Relaxed structures from a DFT study of Ta on Si's site in Si3N4 (P63/m)

They can include metastable forms, forms that only their symmetry keeps from distorting, and reference structures, such as a clean host or a free molecule. Many lattices were held, and may come from another functional.

A supercell with the defect (48 N, 35 Si and 1 Ta atoms, charge +1), relaxed in r2SCAN:
84
Lattice="3.8027 -6.5864 5.8111 -7.6053 0 5.8111 -3.8027 -6.5864 -5.8111" pbc="T T T"
N -2.78 -8.771 -2.175
N -2.43 -4.607 -2.173
N -6.248 -6.42 -2.136
Si -4.022 -3.925 -2.08
N -1.128 -11.044 -0.922
Si -3.588 -9.283 -0.732
N -5.156 -8.554 -0.709
N -9.012 -6.802 -0.733
N -1.446 -6.771 -0.732
Si -6.226 -5.447 -0.699
Si -1.591 -5.044 -0.716
N -4.822 -4.434 -0.659
N -1.379 -1.961 -0.735
Ta -0.332 -10.494 0.729
N -2.7 -8.858 0.73
N -7.6 -8.781 0.724
N 0.036 -8.615 0.728
Si -6.011 -8.109 0.733
Si -8.982 -7.743 0.725
Si -1.41 -7.669 0.73
N -6.208 -6.39 0.746
N -2.418 -4.597 0.738
N -3.797 -2.192 0.728
Si -2.203 -1.522 0.728
Si -4.007 -3.909 0.763
Si -2.521 -12.077 2.233
Si -5.429 -11.668 2.162
N -3.844 -10.99 2.176
Si -3.592 -9.282 2.189
N -5.161 -8.551 2.178
N -9.013 -6.801 2.187
N -1.45 -6.774 2.192
Si -6.217 -5.436 2.186
Si 1.376 -5.416 2.162
Si -9.162 -5.085 2.214
Si -1.593 -5.046 2.191
N -7.594 -4.389 2.19
N -4.822 -4.415 2.191
N -0.001 -4.381 2.184
Si -7.386 -2.674 2.181
Si 0.213 -2.666 2.177
N -1.37 -1.959 2.186
N -1.129 -11.053 2.377
Si -7.819 -10.491 3.538
N -6.246 -11.213 3.622
N -7.601 -8.784 3.642
N -2.782 -8.775 3.631
N -0.015 -8.804 3.625
Si -6.004 -8.099 3.631
Si 1.581 -8.129 3.617
Si -8.992 -7.744 3.638
Si -1.391 -7.746 3.632
N -6.203 -6.381 3.636
N 1.348 -6.417 3.585
N -2.435 -4.607 3.635
Si -4.016 -3.91 3.627
N -6.586 -2.17 3.629
N -3.8 -2.205 3.629
Si -2.209 -1.544 3.649
Si -5.177 -1.165 3.627
Si -5.363 -11.677 5.047
Si 1.286 -5.488 5.031
N -3.794 -10.979 5.074
Si -3.585 -9.265 5.085
N -5.166 -8.551 5.082
N -1.407 -6.799 5.083
Si -6.223 -5.407 5.068
Si -1.623 -5.078 5.082
N -7.608 -4.377 5.083
N -4.831 -4.391 5.06
N -0.036 -4.404 5.085
Si -7.395 -2.661 5.082
N -6.172 -11.249 6.536
N -2.782 -8.767 6.537
Si -5.945 -8.028 6.53
Si -1.382 -7.75 6.535
N 1.425 -6.366 6.536
N -6.155 -6.331 6.519
N -2.453 -4.631 6.527
Si -4.023 -3.906 6.499
N -6.589 -2.163 6.536
N -4.831 -4.4 7.935
N -5.17 -8.556 7.98
N -1.402 -6.798 7.985

A supercell with the defect (120 N, 89 Si and 1 Ta atoms, charge +1), relaxed in r2SCAN:
210
Lattice="0 -13.1728 0 -11.408 -6.5864 0 0 0 -14.5277" pbc="T T T"
N -9.972 -17.831 -13.801
N -3.799 -15.358 -13.802
N -6.586 -15.348 -13.802
N -11.368 -15.189 -13.802
Si -9.743 -14.599 -13.802
Si -5.185 -14.33 -13.802
N -9.944 -12.9 -13.801
N -2.378 -12.947 -13.801
N -6.26 -11.216 -13.801
Si -7.828 -10.483 -13.801
Ta -0.327 -10.483 -13.802
N -2.698 -8.854 -13.801
N -7.596 -8.772 -13.802
N -10.391 -8.744 -13.802
Si -6.008 -8.097 -13.802
Si -8.979 -7.739 -13.802
Si -1.41 -7.661 -13.801
N -6.197 -6.375 -13.801
N -2.422 -4.597 -13.801
Si -4.01 -3.904 -13.801
Si -2.204 -1.519 -13.802
N -8.972 -15.128 -12.351
N -3.844 -10.986 -12.35
N -5.156 -8.541 -12.357
N -4.814 -4.412 -12.352
Si -9.159 -18.258 -12.31
Si -7.387 -15.842 -12.344
N -5.21 -13.382 -12.348
Si -2.519 -12.071 -12.295
Si -10.02 -11.983 -12.338
Si -5.434 -11.663 -12.347
N -8.628 -10.963 -12.339
Si -3.591 -9.278 -12.338
Si -11.195 -9.245 -12.345
N -9.008 -6.798 -12.34
N -1.449 -6.768 -12.336
Si -6.211 -5.43 -12.348
Si -1.595 -5.037 -12.34
N -7.593 -4.385 -12.339
N -0.002 -4.375 -12.346
N -1.375 -1.958 -12.344
N -1.125 -11.044 -12.155
N -10.035 -17.793 -10.883
N -6.588 -15.347 -10.893
Si -9.815 -14.683 -10.895
Si -5.184 -14.332 -10.889
N -10.003 -12.961 -10.902
N -2.449 -13.007 -10.859
N -6.243 -11.21 -10.89
Si -7.817 -10.487 -10.885
N -10.387 -8.758 -10.891
N -7.593 -8.776 -10.894
N -2.782 -8.775 -10.894
N -0.004 -8.788 -10.905
Si -6.002 -8.1 -10.896
Si -8.981 -7.748 -10.885
Si -1.392 -7.739 -10.89
N -6.19 -6.379 -10.898
N -2.427 -4.604 -10.887
Si -4.019 -3.921 -10.89
N -3.813 -2.21 -10.897
Si -2.222 -1.549 -10.881
Si -0.211 -10.501 -10.796
Si -9.19 -18.246 -9.427
Si -7.397 -15.849 -9.441
N -8.984 -15.145 -9.447
N -5.217 -13.383 -9.441
Si -10.026 -12.018 -9.439
Si -2.436 -12.034 -9.419
Si -5.4 -11.66 -9.44
N -8.628 -10.994 -9.44
N -3.806 -10.983 -9.445
N -1.024 -11.02 -9.386
Si -11.196 -9.265 -9.438
Si -3.594 -9.267 -9.437
N -5.173 -8.557 -9.444
N -9.011 -6.795 -9.438
N -1.412 -6.796 -9.442
Si -6.223 -5.436 -9.439
Si -1.591 -5.067 -9.438
N -7.604 -4.394 -9.444
N -4.822 -4.42 -9.44
N 0.001 -4.395 -9.443
N -1.375 -1.982 -9.437
N -10.027 -17.791 -7.982
N -6.59 -15.352 -7.99
Si -9.815 -14.695 -7.989
Si -5.186 -14.334 -7.988
N -9.998 -12.972 -7.991
N -2.405 -12.984 -7.979
N -6.232 -11.207 -7.989
Si -7.816 -10.503 -7.987
Si -0.205 -10.506 -7.962
N -10.389 -8.765 -7.988
N -7.604 -8.788 -7.99
N -2.783 -8.768 -7.989
N 0.001 -8.789 -7.991
Si -6.013 -8.11 -7.99
Si -8.985 -7.749 -7.986
Si -1.382 -7.747 -7.988
N -6.197 -6.387 -7.991
N -2.428 -4.623 -7.988
Si -4.014 -3.92 -7.988
N -3.807 -2.204 -7.991
Si -2.215 -1.534 -7.985
Si -9.186 -18.247 -6.538
Si -7.395 -15.852 -6.538
N -8.981 -15.148 -6.538
N -5.215 -13.384 -6.538
Si -10.026 -12.022 -6.538
Si -2.428 -12.029 -6.538
Si -5.396 -11.66 -6.538
N -8.625 -11.003 -6.538
N -3.804 -10.983 -6.538
N -1.023 -11.011 -6.538
Si -11.197 -9.268 -6.538
Si -3.594 -9.267 -6.538
N -5.176 -8.561 -6.538
N -9.011 -6.798 -6.538
N -1.408 -6.798 -6.538
Si -6.221 -5.439 -6.538
Si -1.591 -5.073 -6.538
N -7.599 -4.396 -6.538
N -4.82 -4.42 -6.538
N 0.001 -4.398 -6.538
N -1.376 -1.983 -6.538
N -10.027 -17.79 -5.093
N -6.59 -15.352 -5.085
Si -9.815 -14.695 -5.086
Si -5.186 -14.334 -5.087
N -9.998 -12.972 -5.084
N -2.405 -12.984 -5.096
N -6.232 -11.207 -5.086
Si -7.816 -10.503 -5.088
Si -0.205 -10.506 -5.113
N -10.389 -8.765 -5.087
N -7.604 -8.788 -5.085
N -2.783 -8.768 -5.086
N 0.001 -8.789 -5.084
Si -6.013 -8.11 -5.086
Si -8.985 -7.749 -5.089
Si -1.382 -7.748 -5.087
N -6.197 -6.387 -5.085
N -2.428 -4.623 -5.087
Si -4.014 -3.92 -5.087
N -3.807 -2.204 -5.084
Si -2.215 -1.534 -5.09
Si -2.436 -12.034 -3.657
N -1.024 -11.02 -3.689
Si -9.19 -18.246 -3.649
Si -7.397 -15.849 -3.635
N -8.984 -15.145 -3.628
N -5.217 -13.383 -3.635
Si -10.026 -12.018 -3.636
Si -5.4 -11.66 -3.636
N -8.628 -10.994 -3.635
N -3.806 -10.983 -3.63
Si -11.196 -9.265 -3.637
Si -3.594 -9.267 -3.639
N -5.173 -8.557 -3.631
N -9.011 -6.795 -3.638
N -1.412 -6.796 -3.634
Si -6.223 -5.436 -3.636
Si -1.591 -5.067 -3.637
N -7.604 -4.394 -3.632
N -4.822 -4.42 -3.635
N 0.001 -4.395 -3.632
N -1.375 -1.982 -3.638
Si -0.211 -10.501 -2.279
N -10.035 -17.793 -2.192
N -6.588 -15.347 -2.182
Si -9.815 -14.683 -2.18
Si -5.184 -14.332 -2.186
N -10.003 -12.961 -2.173
N -2.449 -13.007 -2.217
N -6.243 -11.21 -2.185
Si -7.817 -10.487 -2.19
N -10.387 -8.758 -2.185
N -7.593 -8.776 -2.182
N -2.782 -8.775 -2.182
N -0.004 -8.788 -2.17
Si -6.002 -8.1 -2.18
Si -8.981 -7.748 -2.19
Si -1.392 -7.739 -2.185
N -6.19 -6.379 -2.177
N -2.427 -4.604 -2.188
Si -4.019 -3.921 -2.185
N -3.813 -2.21 -2.178
Si -2.222 -1.549 -2.194
N -1.125 -11.044 -0.921
Si -9.159 -18.258 -0.765
Si -2.519 -12.071 -0.781
Si -7.387 -15.842 -0.731
N -8.972 -15.128 -0.725
N -5.21 -13.382 -0.727
Si -10.02 -11.983 -0.738
Si -5.434 -11.663 -0.728
N -8.628 -10.963 -0.737
N -3.844 -10.986 -0.725
Si -3.591 -9.278 -0.737
Si -11.195 -9.245 -0.73
N -5.156 -8.541 -0.718
N -9.008 -6.798 -0.735
N -1.449 -6.768 -0.739
Si -6.211 -5.43 -0.728
Si -1.595 -5.037 -0.735
N -7.593 -4.385 -0.736
N -4.814 -4.412 -0.724
N -0.002 -4.375 -0.729
N -1.375 -1.958 -0.731

A supercell with the defect (48 N, 35 Si and 1 Ta atoms, charge +1), relaxed in HSE06:
84
Lattice="3.7991 -6.5802 5.8041 -7.5982 0 5.8041 -3.7991 -6.5802 -5.8041" pbc="T T T"
N -2.775 -8.764 -2.174
N -2.43 -4.604 -2.171
N -6.241 -6.418 -2.134
Si -4.02 -3.923 -2.078
N -1.126 -11.035 -0.917
Si -3.581 -9.277 -0.732
N -5.149 -8.549 -0.709
N -9.003 -6.796 -0.733
N -1.444 -6.765 -0.732
Si -6.223 -5.446 -0.699
Si -1.59 -5.039 -0.716
N -4.819 -4.432 -0.659
N -1.376 -1.962 -0.734
Ta -0.333 -10.483 0.728
N -2.693 -8.852 0.728
N -7.592 -8.775 0.722
N 0.037 -8.612 0.726
Si -6.004 -8.105 0.731
Si -8.971 -7.737 0.724
Si -1.405 -7.662 0.729
N -6.202 -6.388 0.744
N -2.418 -4.594 0.737
N -3.793 -2.193 0.726
Si -2.2 -1.525 0.727
Si -4.006 -3.907 0.761
Si -2.52 -12.07 2.229
Si -5.423 -11.657 2.16
N -3.839 -10.981 2.174
Si -3.585 -9.276 2.186
N -5.154 -8.546 2.174
N -9.004 -6.795 2.183
N -1.447 -6.768 2.189
Si -6.213 -5.434 2.183
Si 1.373 -5.414 2.159
Si -9.154 -5.08 2.211
Si -1.591 -5.041 2.188
N -7.587 -4.387 2.186
N -4.82 -4.413 2.188
N -0.001 -4.379 2.181
Si -7.376 -2.674 2.177
Si 0.215 -2.666 2.174
N -1.367 -1.961 2.182
N -1.128 -11.045 2.369
Si -7.814 -10.483 3.533
N -6.242 -11.204 3.618
N -7.593 -8.777 3.636
N -2.777 -8.768 3.627
N -0.014 -8.798 3.62
Si -5.997 -8.095 3.626
Si 1.581 -8.126 3.612
Si -8.981 -7.737 3.632
Si -1.386 -7.739 3.627
N -6.197 -6.378 3.631
N 1.348 -6.415 3.58
N -2.433 -4.604 3.63
Si -4.014 -3.908 3.622
N -6.577 -2.169 3.624
N -3.795 -2.205 3.624
Si -2.206 -1.548 3.644
Si -5.17 -1.164 3.622
Si -5.359 -11.666 5.041
Si 1.283 -5.488 5.025
N -3.791 -10.97 5.068
Si -3.579 -9.258 5.078
N -5.159 -8.545 5.075
N -1.403 -6.793 5.076
Si -6.219 -5.405 5.062
Si -1.621 -5.073 5.075
N -7.601 -4.375 5.076
N -4.828 -4.39 5.054
N -0.035 -4.401 5.078
Si -7.385 -2.661 5.075
N -6.171 -11.238 6.528
N -2.777 -8.759 6.528
Si -5.938 -8.024 6.522
Si -1.378 -7.743 6.527
N 1.423 -6.365 6.528
N -6.15 -6.329 6.511
N -2.452 -4.628 6.519
Si -4.021 -3.904 6.491
N -6.581 -2.163 6.527
N -4.828 -4.398 7.926
N -5.163 -8.55 7.97
N -1.398 -6.792 7.975

A supercell with the defect (48 N, 35 Si and 1 Ta atoms, charge +1), relaxed in PBEsol:
84
Lattice="3.8129 -6.6042 5.8211 -7.6259 0 5.8211 -3.8129 -6.6042 -5.8211" pbc="T T T"
N -2.773 -8.796 -2.18
N -2.446 -4.612 -2.176
N -6.269 -6.452 -2.139
Si -4.046 -3.935 -2.084
N -1.142 -11.078 -0.924
Si -3.581 -9.314 -0.734
N -5.157 -8.586 -0.709
N -9.035 -6.81 -0.734
N -1.447 -6.781 -0.734
Si -6.254 -5.473 -0.701
Si -1.6 -5.047 -0.718
N -4.848 -4.45 -0.659
N -1.374 -1.978 -0.737
Ta -0.358 -10.518 0.73
N -2.684 -8.894 0.731
N -7.619 -8.806 0.724
N 0.041 -8.645 0.728
Si -6.021 -8.144 0.733
Si -8.997 -7.755 0.726
Si -1.401 -7.685 0.731
N -6.23 -6.42 0.746
N -2.432 -4.602 0.739
N -3.806 -2.2 0.728
Si -2.202 -1.542 0.729
Si -4.031 -3.92 0.764
Si -2.537 -12.125 2.235
Si -5.448 -11.689 2.166
N -3.854 -11.021 2.179
Si -3.586 -9.312 2.193
N -5.163 -8.582 2.18
N -9.036 -6.808 2.189
N -1.45 -6.784 2.195
Si -6.245 -5.462 2.189
Si 1.373 -5.442 2.166
Si -9.197 -5.086 2.215
Si -1.6 -5.05 2.194
N -7.617 -4.403 2.191
N -4.849 -4.43 2.195
N 0 -4.396 2.188
Si -7.392 -2.685 2.184
Si 0.228 -2.678 2.18
N -1.364 -1.976 2.19
N -1.144 -11.089 2.38
Si -7.853 -10.516 3.544
N -6.272 -11.236 3.628
N -7.619 -8.806 3.647
N -2.776 -8.799 3.638
N -0.014 -8.83 3.63
Si 1.591 -8.168 3.622
Si -6.013 -8.134 3.636
Si -9.007 -7.756 3.643
Si -1.383 -7.759 3.637
N -6.225 -6.41 3.642
N 1.349 -6.45 3.589
N -2.448 -4.612 3.64
Si -4.04 -3.92 3.632
N -6.59 -2.175 3.635
N -3.808 -2.212 3.635
Si -5.181 -1.159 3.634
Si -2.208 -1.564 3.655
Si 1.281 -5.518 5.04
Si -5.388 -11.696 5.057
N -3.807 -11.01 5.083
Si -3.581 -9.294 5.093
N -5.171 -8.585 5.089
N -1.402 -6.808 5.091
Si -6.248 -5.433 5.076
Si -1.631 -5.081 5.09
N -7.628 -4.391 5.09
N -4.856 -4.406 5.068
N -0.035 -4.418 5.094
Si -7.4 -2.672 5.09
N -6.211 -11.268 6.547
N -2.777 -8.789 6.547
Si -5.955 -8.064 6.541
Si -1.375 -7.763 6.546
N -6.173 -6.361 6.53
N 1.428 -6.398 6.547
N -2.467 -4.636 6.537
Si -4.046 -3.915 6.509
N -6.594 -2.17 6.546
N -4.856 -4.414 7.948
N -5.175 -8.591 7.993
N -1.397 -6.807 7.998
